Relaxed structures: SiC

In SiC, one Si atom in 35 (site 4 of 5) was replaced by Mg, Te or Pt. All runs used one cell of 70 atoms, in which the atoms and the lattice relaxed.

Mg substituting for Si (site 4 of 5) in SiC (R3m), 1 in 35, spin-polarized, relaxed in r2SCAN:
{"group": "R3", "cell": {"a": 8.175, "c": 37.878}, "sites": [["C", "3a", 0, 0, 0.0933], ["C", "3a", 0, 0, 0.3594], ["C", "3a", 0, 0, 0.5529], ["C", "3a", 0, 0, 0.826], ["C", "3a", 0, 0, 0.9597], ["C", "9b", 0.0465, 0.2374, 0.226], ["C", "9b", 0.0478, 0.2396, 0.4922], ["C", "9b", 0.0481, 0.2383, 0.7594], ["C", "9b", 0.0501, 0.2381, 0.0266], ["C", "9b", 0.0532, 0.2642, 0.6277], ["C", "9b", 0.14, 0.7092, 0.9595], ["C", "9b", 0.1423, 0.7137, 0.8262], ["C", "9b", 0.1427, 0.7137, 0.0929], ["C", "9b", 0.1428, 0.7138, 0.5593], ["C", "9b", 0.1434, 0.7145, 0.3594], ["Mg", "3a", 0, 0, 0.6097], ["Si", "3a", 0, 0, 0.0097], ["Si", "3a", 0, 0, 0.143], ["Si", "3a", 0, 0, 0.4095], ["Si", "3a", 0, 0, 0.8761], ["Si", "9b", 0.043, 0.2359, 0.2763], ["Si", "9b", 0.0484, 0.2407, 0.6763], ["Si", "9b", 0.0484, 0.242, 0.5424], ["Si", "9b", 0.0484, 0.2379, 0.0764], ["Si", "9b", 0.0491, 0.2381, 0.8093], ["Si", "9b", 0.142, 0.7132, 0.0095], ["Si", "9b", 0.1424, 0.7135, 0.8761], ["Si", "9b", 0.1424, 0.7133, 0.6095], ["Si", "9b", 0.1427, 0.7142, 0.1428], ["Si", "9b", 0.1431, 0.7147, 0.4094]]}

Mg substituting for Si (site 4 of 5) in SiC (R3m), 1 in 35, spin-polarized, relaxed in PBEsol:
{"group": "R3", "cell": {"a": 8.173, "c": 37.893}, "sites": [["C", "3a", 0, 0, 0.018], ["C", "3a", 0, 0, 0.212], ["C", "3a", 0, 0, 0.4781], ["C", "3a", 0, 0, 0.6118], ["C", "3a", 0, 0, 0.7454], ["C", "9b", 0.0427, 0.8068, 0.2786], ["C", "9b", 0.047, 0.8089, 0.4119], ["C", "9b", 0.047, 0.8094, 0.1452], ["C", "9b", 0.0473, 0.8095, 0.6789], ["C", "9b", 0.0479, 0.8101, 0.8787], ["C", "9b", 0.1222, 0.4021, 0.6102], ["C", "9b", 0.1412, 0.4266, 0.746], ["C", "9b", 0.1423, 0.429, 0.0122], ["C", "9b", 0.1433, 0.4284, 0.4787], ["C", "9b", 0.1454, 0.4286, 0.2114], ["Mg", "3a", 0, 0, 0.962], ["Si", "3a", 0, 0, 0.1619], ["Si", "3a", 0, 0, 0.4283], ["Si", "3a", 0, 0, 0.5618], ["Si", "3a", 0, 0, 0.6954], ["Si", "9b", 0.0465, 0.8089, 0.6287], ["Si", "9b", 0.0467, 0.8088, 0.2286], ["Si", "9b", 0.0469, 0.8091, 0.362], ["Si", "9b", 0.0475, 0.8096, 0.0952], ["Si", "9b", 0.0481, 0.8098, 0.8287], ["Si", "9b", 0.1405, 0.4305, 0.962], ["Si", "9b", 0.1412, 0.4261, 0.5617], ["Si", "9b", 0.1414, 0.4267, 0.6958], ["Si", "9b", 0.1439, 0.4288, 0.1616], ["Si", "9b", 0.1444, 0.4286, 0.4288]]}

Mg substituting for Si (site 4 of 5) in SiC (R3m), 1 in 35, spin-polarized, relaxed in r2SCAN+D3(BJ)-ATM:
{"group": "R3", "cell": {"a": 8.156, "c": 37.783}, "sites": [["C", "3a", 0, 0, 0.2546], ["C", "3a", 0, 0, 0.3882], ["C", "3a", 0, 0, 0.5219], ["C", "3a", 0, 0, 0.788], ["C", "3a", 0, 0, 0.9815], ["C", "9b", 0.0464, 0.2373, 0.6545], ["C", "9b", 0.0478, 0.2396, 0.9208], ["C", "9b", 0.0481, 0.2383, 0.188], ["C", "9b", 0.05, 0.2381, 0.4552], ["C", "9b", 0.0532, 0.2639, 0.0563], ["C", "9b", 0.1401, 0.7092, 0.3881], ["C", "9b", 0.1424, 0.7137, 0.2547], ["C", "9b", 0.1427, 0.7137, 0.5215], ["C", "9b", 0.1428, 0.7138, 0.9878], ["C", "9b", 0.1434, 0.7145, 0.7879], ["Mg", "3a", 0, 0, 0.0383], ["Si", "3a", 0, 0, 0.3047], ["Si", "3a", 0, 0, 0.4383], ["Si", "3a", 0, 0, 0.5716], ["Si", "3a", 0, 0, 0.8381], ["Si", "9b", 0.0431, 0.236, 0.7049], ["Si", "9b", 0.0483, 0.2406, 0.1049], ["Si", "9b", 0.0484, 0.2379, 0.505], ["Si", "9b", 0.0484, 0.2423, 0.9709], ["Si", "9b", 0.0491, 0.2381, 0.2379], ["Si", "9b", 0.1421, 0.7132, 0.4381], ["Si", "9b", 0.1423, 0.7134, 0.3047], ["Si", "9b", 0.1424, 0.7133, 0.0381], ["Si", "9b", 0.1427, 0.7142, 0.5714], ["Si", "9b", 0.1431, 0.7147, 0.838]]}

Te substituting for Si (site 4 of 5) in SiC (R3m), 1 in 35, relaxed in r2SCAN:
{"group": "R3", "cell": {"a": 8.206, "c": 37.79}, "sites": [["C", "3a", 0, 0, 0.0315], ["C", "3a", 0, 0, 0.2982], ["C", "3a", 0, 0, 0.4979], ["C", "3a", 0, 0, 0.7642], ["C", "3a", 0, 0, 0.8974], ["C", "9b", 0.0384, 0.8043, 0.5645], ["C", "9b", 0.0455, 0.8089, 0.9649], ["C", "9b", 0.0471, 0.8096, 0.4309], ["C", "9b", 0.0475, 0.8094, 0.698], ["C", "9b", 0.0483, 0.809, 0.1648], ["C", "9b", 0.1113, 0.3873, 0.8975], ["C", "9b", 0.1426, 0.4283, 0.7646], ["C", "9b", 0.1429, 0.4285, 0.031], ["C", "9b", 0.1432, 0.4299, 0.2983], ["C", "9b", 0.1452, 0.4283, 0.4975], ["Si", "3a", 0, 0, 0.4477], ["Si", "3a", 0, 0, 0.7145], ["Si", "3a", 0, 0, 0.8474], ["Si", "3a", 0, 0, 0.9816], ["Si", "9b", 0.0391, 0.8102, 0.9149], ["Si", "9b", 0.0465, 0.8093, 0.5144], ["Si", "9b", 0.0472, 0.8095, 0.6482], ["Si", "9b", 0.0475, 0.8097, 0.3809], ["Si", "9b", 0.0478, 0.8092, 0.1145], ["Si", "9b", 0.1409, 0.4256, 0.8473], ["Si", "9b", 0.1416, 0.4265, 0.9809], ["Si", "9b", 0.1423, 0.4383, 0.2483], ["Si", "9b", 0.1428, 0.4284, 0.7145], ["Si", "9b", 0.144, 0.4284, 0.4476], ["Te", "3a", 0, 0, 0.2386]]}

Te substituting for Si (site 4 of 5) in SiC (R3m), 1 in 35, relaxed in PBEsol:
{"group": "R3", "cell": {"a": 8.209, "c": 37.759}, "sites": [["C", "3a", 0, 0, 0.2542], ["C", "3a", 0, 0, 0.3884], ["C", "3a", 0, 0, 0.5215], ["C", "3a", 0, 0, 0.7878], ["C", "3a", 0, 0, 0.9877], ["C", "9b", 0.0466, 0.2367, 0.6541], ["C", "9b", 0.0476, 0.238, 0.9215], ["C", "9b", 0.0476, 0.2384, 0.1878], ["C", "9b", 0.0508, 0.2384, 0.4549], ["C", "9b", 0.0529, 0.444, 0.7216], ["C", "9b", 0.1375, 0.7044, 0.3878], ["C", "9b", 0.1422, 0.7121, 0.9875], ["C", "9b", 0.1428, 0.7142, 0.2543], ["C", "9b", 0.1428, 0.7136, 0.5215], ["C", "9b", 0.1429, 0.7149, 0.7875], ["Si", "3a", 0, 0, 0.3042], ["Si", "3a", 0, 0, 0.4383], ["Si", "3a", 0, 0, 0.5713], ["Si", "3a", 0, 0, 0.838], ["Si", "9b", 0.0369, 0.2281, 0.7041], ["Si", "9b", 0.0476, 0.2382, 0.2379], ["Si", "9b", 0.0485, 0.2406, 0.9716], ["Si", "9b", 0.0489, 0.2421, 0.1051], ["Si", "9b", 0.0491, 0.2383, 0.5049], ["Si", "9b", 0.1425, 0.7129, 0.438], ["Si", "9b", 0.1427, 0.7144, 0.8378], ["Si", "9b", 0.1428, 0.7138, 0.3042], ["Si", "9b", 0.1429, 0.714, 0.5715], ["Si", "9b", 0.1431, 0.7049, 0.0376], ["Te", "3a", 0, 0, 0.0464]]}

Te substituting for Si (site 4 of 5) in SiC (R3m), 1 in 35, relaxed in r2SCAN+D3(BJ)-ATM:
{"group": "R3", "cell": {"a": 8.186, "c": 37.699}, "sites": [["C", "3a", 0, 0, 0.0315], ["C", "3a", 0, 0, 0.2982], ["C", "3a", 0, 0, 0.4979], ["C", "3a", 0, 0, 0.7642], ["C", "3a", 0, 0, 0.8974], ["C", "9b", 0.0384, 0.8043, 0.5645], ["C", "9b", 0.0455, 0.8089, 0.9649], ["C", "9b", 0.0471, 0.8096, 0.4309], ["C", "9b", 0.0475, 0.8094, 0.6981], ["C", "9b", 0.0483, 0.809, 0.1647], ["C", "9b", 0.1114, 0.3873, 0.8975], ["C", "9b", 0.1426, 0.4283, 0.7646], ["C", "9b", 0.1429, 0.4285, 0.031], ["C", "9b", 0.1432, 0.4299, 0.2983], ["C", "9b", 0.1452, 0.4283, 0.4975], ["Si", "3a", 0, 0, 0.4477], ["Si", "3a", 0, 0, 0.7145], ["Si", "3a", 0, 0, 0.8474], ["Si", "3a", 0, 0, 0.9816], ["Si", "9b", 0.039, 0.8101, 0.9149], ["Si", "9b", 0.0466, 0.8093, 0.5143], ["Si", "9b", 0.0473, 0.8095, 0.6482], ["Si", "9b", 0.0475, 0.8097, 0.3809], ["Si", "9b", 0.0478, 0.8092, 0.1145], ["Si", "9b", 0.141, 0.4258, 0.8473], ["Si", "9b", 0.1417, 0.4266, 0.9809], ["Si", "9b", 0.1424, 0.4384, 0.2483], ["Si", "9b", 0.1427, 0.4284, 0.7145], ["Si", "9b", 0.144, 0.4284, 0.4476], ["Te", "3a", 0, 0, 0.2386]]}

Te substituting for Si (site 4 of 5) in SiC (R3m), 1 in 35, relaxed in HSE06:
{"group": "R3", "cell": {"a": 8.192, "c": 37.702}, "sites": [["C", "3a", 0, 0, 0.1026], ["C", "3a", 0, 0, 0.2358], ["C", "3a", 0, 0, 0.5021], ["C", "3a", 0, 0, 0.7022], ["C", "3a", 0, 0, 0.9685], ["C", "9b", 0.0467, 0.2368, 0.3684], ["C", "9b", 0.0476, 0.2384, 0.9021], ["C", "9b", 0.0476, 0.238, 0.6357], ["C", "9b", 0.0502, 0.2384, 0.1692], ["C", "9b", 0.0546, 0.4453, 0.4357], ["C", "9b", 0.1377, 0.705, 0.1021], ["C", "9b", 0.1422, 0.7121, 0.7018], ["C", "9b", 0.1424, 0.715, 0.5019], ["C", "9b", 0.1428, 0.7142, 0.9686], ["C", "9b", 0.1429, 0.7138, 0.2358], ["Si", "3a", 0, 0, 0.0184], ["Si", "3a", 0, 0, 0.1526], ["Si", "3a", 0, 0, 0.2855], ["Si", "3a", 0, 0, 0.5523], ["Si", "9b", 0.0374, 0.2284, 0.4183], ["Si", "9b", 0.0476, 0.2382, 0.9522], ["Si", "9b", 0.0484, 0.2399, 0.6859], ["Si", "9b", 0.0486, 0.241, 0.8194], ["Si", "9b", 0.0489, 0.2383, 0.2191], ["Si", "9b", 0.1425, 0.7145, 0.5522], ["Si", "9b", 0.1427, 0.7133, 0.1523], ["Si", "9b", 0.1429, 0.714, 0.0185], ["Si", "9b", 0.143, 0.7141, 0.2857], ["Si", "9b", 0.1434, 0.7056, 0.7518], ["Te", "3a", 0, 0, 0.7615]]}

Pt substituting for Si (site 4 of 5) in SiC (R3m), 1 in 35, spin-polarized, relaxed in r2SCAN:
{"group": "R3", "cell": {"a": 8.165, "c": 37.945}, "sites": [["C", "3a", 0, 0, 0.0932], ["C", "3a", 0, 0, 0.3594], ["C", "3a", 0, 0, 0.5544], ["C", "3a", 0, 0, 0.8259], ["C", "3a", 0, 0, 0.9597], ["C", "9b", 0.047, 0.2379, 0.2259], ["C", "9b", 0.0479, 0.24, 0.4921], ["C", "9b", 0.0483, 0.2383, 0.7594], ["C", "9b", 0.0496, 0.238, 0.0266], ["C", "9b", 0.0521, 0.2582, 0.628], ["C", "9b", 0.1413, 0.7117, 0.9596], ["C", "9b", 0.1424, 0.7139, 0.8261], ["C", "9b", 0.1429, 0.7139, 0.0929], ["C", "9b", 0.1429, 0.7147, 0.3596], ["C", "9b", 0.143, 0.7143, 0.5592], ["Pt", "3a", 0, 0, 0.6097], ["Si", "3a", 0, 0, 0.0098], ["Si", "3a", 0, 0, 0.143], ["Si", "3a", 0, 0, 0.4095], ["Si", "3a", 0, 0, 0.8759], ["Si", "9b", 0.0452, 0.2353, 0.2759], ["Si", "9b", 0.048, 0.2399, 0.5419], ["Si", "9b", 0.0482, 0.2395, 0.677], ["Si", "9b", 0.0484, 0.2379, 0.0765], ["Si", "9b", 0.0486, 0.2381, 0.8092], ["Si", "9b", 0.1421, 0.7116, 0.6092], ["Si", "9b", 0.1423, 0.7137, 0.876], ["Si", "9b", 0.1425, 0.7138, 0.0096], ["Si", "9b", 0.1429, 0.7148, 0.4095], ["Si", "9b", 0.1429, 0.7142, 0.1427]]}

Pt substituting for Si (site 4 of 5) in SiC (R3m), 1 in 35, spin-polarized, relaxed in PBEsol:
{"group": "R3", "cell": {"a": 8.164, "c": 37.933}, "sites": [["C", "3a", 0, 0, 0.0312], ["C", "3a", 0, 0, 0.3021], ["C", "3a", 0, 0, 0.4978], ["C", "3a", 0, 0, 0.7639], ["C", "3a", 0, 0, 0.8975], ["C", "9b", 0.0453, 0.8082, 0.5642], ["C", "9b", 0.0472, 0.8091, 0.6977], ["C", "9b", 0.0473, 0.8096, 0.4309], ["C", "9b", 0.0476, 0.8097, 0.9647], ["C", "9b", 0.0481, 0.8094, 0.1642], ["C", "9b", 0.1282, 0.4098, 0.8959], ["C", "9b", 0.1414, 0.4268, 0.0316], ["C", "9b", 0.1424, 0.4289, 0.2979], ["C", "9b", 0.1433, 0.4283, 0.7644], ["C", "9b", 0.1449, 0.4287, 0.4973], ["Pt", "3a", 0, 0, 0.2473], ["Si", "3a", 0, 0, 0.4476], ["Si", "3a", 0, 0, 0.7141], ["Si", "3a", 0, 0, 0.8474], ["Si", "3a", 0, 0, 0.9813], ["Si", "9b", 0.045, 0.8084, 0.9147], ["Si", "9b", 0.047, 0.8089, 0.6479], ["Si", "9b", 0.0472, 0.8093, 0.5142], ["Si", "9b", 0.0475, 0.8097, 0.381], ["Si", "9b", 0.0481, 0.8095, 0.1143], ["Si", "9b", 0.1413, 0.4267, 0.9818], ["Si", "9b", 0.1423, 0.4275, 0.8468], ["Si", "9b", 0.1433, 0.4313, 0.248], ["Si", "9b", 0.1438, 0.4288, 0.4474], ["Si", "9b", 0.1439, 0.4285, 0.7146]]}

Pt substituting for Si (site 4 of 5) in SiC (R3m), 1 in 35, spin-polarized, relaxed in r2SCAN+D3(BJ)-ATM:
{"group": "R3", "cell": {"a": 8.146, "c": 37.852}, "sites": [["C", "3a", 0, 0, 0.0312], ["C", "3a", 0, 0, 0.3027], ["C", "3a", 0, 0, 0.4978], ["C", "3a", 0, 0, 0.7639], ["C", "3a", 0, 0, 0.8974], ["C", "9b", 0.045, 0.808, 0.5642], ["C", "9b", 0.0472, 0.8091, 0.6977], ["C", "9b", 0.0473, 0.8095, 0.4309], ["C", "9b", 0.0476, 0.8097, 0.9646], ["C", "9b", 0.0481, 0.8096, 0.1642], ["C", "9b", 0.1271, 0.4083, 0.8958], ["C", "9b", 0.1413, 0.4267, 0.0317], ["C", "9b", 0.1424, 0.4288, 0.2979], ["C", "9b", 0.1433, 0.4283, 0.7644], ["C", "9b", 0.145, 0.4287, 0.4972], ["Pt", "3a", 0, 0, 0.2474], ["Si", "3a", 0, 0, 0.4476], ["Si", "3a", 0, 0, 0.7141], ["Si", "3a", 0, 0, 0.8474], ["Si", "3a", 0, 0, 0.9812], ["Si", "9b", 0.0449, 0.8088, 0.9147], ["Si", "9b", 0.047, 0.809, 0.6478], ["Si", "9b", 0.0471, 0.8092, 0.5142], ["Si", "9b", 0.0475, 0.8096, 0.3811], ["Si", "9b", 0.0481, 0.8096, 0.1143], ["Si", "9b", 0.1414, 0.4267, 0.9819], ["Si", "9b", 0.142, 0.4271, 0.8468], ["Si", "9b", 0.1432, 0.4314, 0.2479], ["Si", "9b", 0.1438, 0.4288, 0.4473], ["Si", "9b", 0.1439, 0.4286, 0.7146]]}
